Relaxed structures: NbS3

In NbS3, one Nb atom in 8 (site 1 of 2) was replaced by Na, Cd or Pb. All runs used one cell of 32 atoms, in which the atoms and the lattice relaxed.

Na substituting for Nb (site 1 of 2) in NbS3 (P-1), 1 in 8, relaxed in r2SCAN+D3(BJ):
32
Lattice="4.9933 6.8668 0.0068 4.9933 -6.8668 -0.0191 -3.8458 0.017 -9.0036" pbc="T T T"
S 2.825 -3.975 -7.607
S -2.168 -1.147 -7.596
S 0.776 -3.991 -7.54
S 5.769 -1.13 -7.541
S 0.782 -0.743 -7.382
S 2.82 -0.745 -7.41
S 0.782 2.488 -7.376
S 2.82 2.489 -7.404
Na 1.844 -5.997 -6.076
Nb 1.817 -2.474 -5.888
Nb 1.817 4.213 -5.876
Nb 1.817 0.869 -5.763
S 4.317 -2.569 -4.989
S 4.317 4.305 -4.976
S -0.613 0.868 -4.929
S 4.254 0.868 -4.948
S 1.827 -4.22 -4.054
S 6.82 -0.915 -4.054
S 1.823 -0.859 -3.948
S 1.823 2.591 -3.942
Nb 4.347 -0.857 -3.151
Nb 4.299 -4.294 -3.141
Nb -0.694 -0.844 -3.128
Nb 4.347 2.585 -3.144
S 5.333 -2.582 -1.561
S 3.315 -2.544 -1.563
S 5.39 0.861 -1.602
S 3.315 4.267 -1.551
S 0.335 0.861 -1.541
S 3.368 0.861 -1.521
S 8.302 0.861 -1.512
S 5.333 4.304 -1.548

Na substituting for Nb (site 1 of 2) in NbS3 (P-1), 1 in 8, relaxed in rVV10:
32
Lattice="5.0523 6.9655 0.0249 5.0523 -6.9655 -0.0014 -3.9238 0.0172 -9.1127" pbc="T T T"
S 2.857 -4.025 -7.702
S -2.196 -1.17 -7.708
S 0.773 -4.05 -7.626
S 5.825 -1.146 -7.609
S 0.774 -0.752 -7.463
S 2.849 -0.754 -7.489
S 0.775 2.521 -7.457
S 2.85 2.524 -7.483
Na 1.865 -6.083 -6.148
Nb 1.826 -2.514 -5.954
Nb 1.826 4.278 -5.941
Nb 1.826 0.882 -5.82
S 4.354 -2.606 -5.023
S -0.638 0.88 -4.977
S 4.295 0.88 -4.982
S 4.354 4.366 -5.01
S 1.832 -4.282 -4.095
S 6.884 -0.927 -4.077
S 1.827 -0.873 -3.988
S 1.827 2.629 -3.981
Nb -0.723 -0.861 -3.154
Nb 4.378 -0.87 -3.158
Nb 4.378 2.623 -3.152
Nb 4.329 -4.351 -3.149
S 3.325 -2.581 -1.55
S 5.435 0.874 -1.586
S 5.378 -2.618 -1.548
S 0.318 0.874 -1.547
S 3.373 0.874 -1.514
S 8.363 0.873 -1.49
S 3.325 4.328 -1.537
S 5.378 4.365 -1.535

Na substituting for Nb (site 1 of 2) in NbS3 (P-1), 1 in 8, relaxed in r2SCAN+rVV10:
32
Lattice="5.0052 6.8783 0.0015 5.0052 -6.8783 -0.0245 -3.8454 0.017 -9.0301" pbc="T T T"
S 0.781 -3.993 -7.565
S 2.835 -3.977 -7.629
S -2.171 -1.153 -7.613
S 5.786 -1.137 -7.571
S 0.788 -0.743 -7.4
S 2.829 -0.745 -7.428
S 0.788 2.491 -7.394
S 2.829 2.492 -7.422
Na 1.85 -6.007 -6.098
Nb 1.825 -2.477 -5.906
Nb 1.825 4.219 -5.894
Nb 1.825 0.871 -5.779
S 4.332 -2.573 -5.009
S 4.268 0.869 -4.968
S 4.332 4.312 -4.996
S -0.609 0.869 -4.944
S 1.836 -4.227 -4.071
S 6.841 -0.917 -4.076
S 1.833 -0.861 -3.964
S 1.833 2.595 -3.957
Nb 4.316 -4.301 -3.16
Nb 4.363 -0.859 -3.169
Nb 4.363 2.59 -3.163
Nb -0.689 -0.846 -3.142
S 5.352 -2.586 -1.577
S 3.331 -2.549 -1.58
S 0.341 0.863 -1.552
S 5.407 0.863 -1.618
S 3.331 4.274 -1.567
S 5.352 4.312 -1.564
S 3.382 0.863 -1.54
S 8.329 0.863 -1.537

Cd substituting for Nb (site 1 of 2) in NbS3 (P-1), 1 in 8, relaxed in r2SCAN+D3(BJ):
32
Lattice="4.9838 6.8791 0.005 5.0342 -6.916 -0.0102 -3.8647 0.0389 -9.0141" pbc="T T T"
S 2.714 -4.154 -7.557
S 0.691 -3.814 -7.567
S -2.076 -1.329 -7.622
S 5.922 -1.018 -7.51
S 2.818 -0.865 -7.435
S 0.783 -0.71 -7.41
S 2.823 2.448 -7.428
S 0.79 2.605 -7.401
Cd 1.861 -6.028 -5.995
Nb 1.791 -2.462 -5.837
Nb 1.815 0.866 -5.834
Nb 1.847 4.206 -5.833
S -0.609 0.862 -5.024
S 4.247 0.875 -5.04
S 4.339 -2.594 -4.933
S 4.31 4.316 -4.869
S 1.83 -4.278 -4.056
S 6.845 -0.904 -4.049
S 1.822 -0.802 -3.955
S 1.817 2.539 -3.954
Nb 4.332 -4.478 -3.151
Nb 4.35 -0.716 -3.161
Nb -0.692 -0.675 -3.116
Nb 4.332 2.42 -3.132
S 3.33 -2.588 -1.705
S 5.336 -2.585 -1.672
S 3.305 4.287 -1.653
S 5.313 4.304 -1.647
S 5.402 0.847 -1.516
S 0.341 0.894 -1.453
S 3.389 0.832 -1.4
S 8.348 0.851 -1.398

Cd substituting for Nb (site 1 of 2) in NbS3 (P-1), 1 in 8, relaxed in rVV10:
32
Lattice="5.0424 6.9823 0.0207 5.0908 -7.018 0.0079 -3.9395 0.0403 -9.1271" pbc="T T T"
S 0.684 -3.859 -7.664
S -2.098 -1.367 -7.741
S 2.74 -4.206 -7.635
S 5.988 -1.033 -7.568
S 2.845 -0.857 -7.537
S 0.772 -0.712 -7.503
S 2.863 2.475 -7.516
S 0.793 2.626 -7.513
Cd 1.874 -6.113 -6.06
Nb 1.801 -2.468 -5.912
Nb 1.824 0.88 -5.891
Nb 1.858 4.239 -5.91
S -0.626 0.876 -5.055
S 4.277 0.889 -5.057
S 4.375 -2.632 -4.984
S 4.347 4.381 -4.914
S 1.834 -4.327 -4.099
S 6.909 -0.928 -4.078
S 1.827 -0.82 -3.988
S 1.822 2.585 -3.987
Nb 4.358 -4.513 -3.162
Nb 4.386 -0.755 -3.175
Nb -0.724 -0.71 -3.143
Nb 4.365 2.483 -3.144
S 3.338 -2.62 -1.682
S 5.377 -2.625 -1.639
S 3.313 4.349 -1.627
S 5.355 4.374 -1.613
S 0.321 0.909 -1.471
S 5.454 0.86 -1.532
S 3.404 0.845 -1.406
S 8.405 0.868 -1.393

Cd substituting for Nb (site 1 of 2) in NbS3 (P-1), 1 in 8, relaxed in r2SCAN+rVV10:
32
Lattice="4.993 6.8889 -0.0009 5.0454 -6.9274 -0.0155 -3.8625 0.04 -9.0343" pbc="T T T"
S 2.719 -4.162 -7.575
S 0.695 -3.812 -7.586
S -2.076 -1.34 -7.637
S 5.942 -1.018 -7.534
S 2.827 -0.871 -7.447
S 0.789 -0.707 -7.427
S 2.832 2.448 -7.442
S 0.795 2.614 -7.412
Cd 1.868 -6.037 -6.01
Nb 1.797 -2.469 -5.85
Nb 1.822 0.866 -5.849
Nb 1.857 4.218 -5.846
S 4.26 0.875 -5.062
S -0.606 0.863 -5.04
S 4.353 -2.598 -4.948
S 4.323 4.322 -4.884
S 1.839 -4.285 -4.069
S 6.866 -0.906 -4.068
S 1.831 -0.802 -3.969
S 1.827 2.541 -3.969
Nb 4.349 -4.491 -3.168
Nb 4.364 -0.713 -3.177
Nb -0.686 -0.669 -3.126
Nb 4.346 2.419 -3.148
S 3.345 -2.594 -1.724
S 5.354 -2.588 -1.691
S 3.319 4.295 -1.671
S 5.33 4.31 -1.665
S 5.419 0.848 -1.528
S 0.348 0.897 -1.458
S 3.402 0.833 -1.414
S 8.372 0.852 -1.415

Pb substituting for Nb (site 1 of 2) in NbS3 (P-1), 1 in 8, relaxed in r2SCAN+D3(BJ):
32
Lattice="5.0108 7.0243 0.0051 5.0107 -7.0243 -0.0217 -3.8553 0.0172 -9.0136" pbc="T T T"
S 0.776 -3.859 -7.583
S 2.832 -3.847 -7.646
S -2.178 -1.392 -7.633
S 5.786 -1.38 -7.586
S 0.792 -0.741 -7.357
S 2.826 -0.737 -7.385
S 0.792 2.525 -7.351
S 2.826 2.521 -7.379
Pb 1.845 -6.134 -6.267
Nb 1.827 -2.458 -5.828
Nb 1.823 0.889 -5.79
Nb 1.827 4.236 -5.815
S -0.582 0.888 -4.973
S 4.243 0.888 -5.008
S 4.335 -2.633 -4.886
S 4.335 4.408 -4.872
S 1.834 -4.328 -4.099
S 6.845 -0.924 -4.101
S 1.831 -0.801 -3.926
S 1.831 2.572 -3.92
Nb 4.363 -0.705 -3.152
Nb 4.318 -4.561 -3.135
Nb -0.693 -0.696 -3.119
Nb 4.363 2.473 -3.146
S 3.338 -2.597 -1.697
S 5.343 -2.635 -1.691
S 3.338 4.36 -1.684
S 5.343 4.398 -1.678
S 5.422 0.881 -1.52
S 0.324 0.881 -1.423
S 3.408 0.881 -1.416
S 8.333 0.881 -1.422

Pb substituting for Nb (site 1 of 2) in NbS3 (P-1), 1 in 8, relaxed in rVV10:
32
Lattice="5.0641 7.1271 0.0188 5.064 -7.1272 -0.0083 -3.9208 0.0175 -9.1367" pbc="T T T"
S 2.86 -3.885 -7.764
S -2.204 -1.431 -7.765
S 0.77 -3.901 -7.692
S 0.77 5.712 -7.674
S 0.786 -0.743 -7.457
S 2.857 -0.739 -7.48
S 2.856 2.55 -7.474
S 0.785 2.553 -7.45
Pb 1.862 -6.224 -6.369
Nb 1.837 -2.48 -5.905
Nb 1.833 0.902 -5.854
Nb 1.837 4.284 -5.893
S -0.599 0.9 -5.014
S 4.277 0.901 -5.039
S 4.369 -2.672 -4.936
S 4.369 4.473 -4.922
S 1.841 -4.382 -4.143
S 6.905 -0.947 -4.131
S 1.837 -0.818 -3.968
S 1.837 2.616 -3.961
Nb 4.343 -4.612 -3.152
Nb 4.399 -0.733 -3.171
Nb 4.399 2.527 -3.165
Nb -0.721 -0.721 -3.149
S 5.388 -2.676 -1.68
S 3.351 -2.629 -1.683
S 3.351 4.418 -1.67
S 5.389 4.464 -1.666
S 5.473 0.894 -1.531
S 0.314 0.894 -1.441
S 3.424 0.894 -1.422
S 8.393 0.894 -1.41

Pb substituting for Nb (site 1 of 2) in NbS3 (P-1), 1 in 8, relaxed in r2SCAN+rVV10:
32
Lattice="5.0223 7.0338 0.0013 5.0222 -7.0338 -0.0255 -3.8573 0.0172 -9.0356" pbc="T T T"
S 2.842 -3.852 -7.66
S 0.781 -3.865 -7.599
S -2.18 -1.394 -7.644
S 5.804 -1.381 -7.606
S 0.797 -0.741 -7.375
S 2.834 -0.737 -7.401
S 0.797 2.528 -7.369
S 2.834 2.524 -7.395
Pb 1.85 -6.143 -6.279
Nb 1.834 -2.46 -5.843
Nb 1.83 0.89 -5.804
Nb 1.834 4.241 -5.83
S -0.58 0.889 -4.986
S 4.254 0.889 -5.025
S 4.349 -2.636 -4.903
S 4.349 4.413 -4.889
S 1.842 -4.333 -4.114
S 6.864 -0.927 -4.12
S 1.839 -0.802 -3.939
S 1.839 2.575 -3.933
Nb 4.333 -4.567 -3.151
Nb 4.377 -0.705 -3.168
Nb 4.377 2.475 -3.162
Nb -0.689 -0.697 -3.131
S 3.352 -2.601 -1.709
S 5.36 -2.639 -1.704
S 3.352 4.365 -1.696
S 5.36 4.404 -1.69
S 5.436 0.882 -1.531
S 0.327 0.882 -1.43
S 3.419 0.882 -1.43
S 8.356 0.882 -1.442
